Relaxed structures: LuSc2F9

In LuSc2F9, one Sc atom in 4 was replaced by Al, Sn or Bi. All runs used one cell of 24 atoms, in which the atoms and the lattice relaxed.

Al substituting for Sc in LuSc2F9 (Cmmm), 1 in 4, relaxed in PBEsol:
24
Lattice="-4.0313 5.6522 0.0019 -4.0313 -5.6522 -0.0019 0 2.829 8.573" pbc="T T T"
F -4.031 -4.293 1.149
F -4.031 1.531 1.219
F -4.031 4.466 1.328
F -4.031 -1.253 1.466
Lu -4.031 -2.891 2.774
F -6.031 2.481 2.814
F -2.032 2.481 2.814
Lu -4.031 2.931 2.842
F -4.031 -1.348 4.261
F -4.031 4.476 4.273
F -4.031 1.457 4.443
F -4.031 -4.124 4.491
Sc -4.031 -0.051 5.783
F -6.048 0.004 5.83
F -2.015 0.004 5.83
Sc -4.031 5.753 5.848
F -4.031 4.146 7.025
F -4.031 -1.595 7.148
F -4.031 1.295 7.271
F -4.031 7.118 7.339
Al -4.031 -2.805 8.515
F -6.163 2.834 8.518
F -1.9 2.834 8.518
Sc -4.031 2.852 8.519

Bi substituting for Sc in LuSc2F9 (Cmmm), 1 in 4, relaxed in PBEsol:
24
Lattice="-4.1926 5.9363 -0.0025 -4.1926 -5.9363 0.0025 0 2.9644 8.8353" pbc="T T T"
F -4.193 -1.419 1.431
F -4.193 1.437 1.37
F -4.193 4.446 1.547
F -4.193 -4.409 1.552
Lu -4.193 2.884 2.943
Lu -4.193 -2.89 3.028
F -6.29 2.962 2.997
F -2.096 2.962 2.997
F -4.193 4.422 4.446
F -4.193 -1.389 4.53
F -4.193 1.427 4.456
F -4.193 7.37 4.486
Sc -4.193 5.849 5.842
F -6.289 -0.003 5.862
F -2.097 -0.003 5.862
Sc -4.193 0.084 5.908
F -4.193 -1.245 7.347
F -4.193 1.542 7.316
F -4.193 4.391 7.298
F -4.193 7.189 7.297
Bi -4.193 -2.969 8.773
F -6.161 2.952 8.818
Sc -4.193 2.962 8.772
F -2.224 2.952 8.818
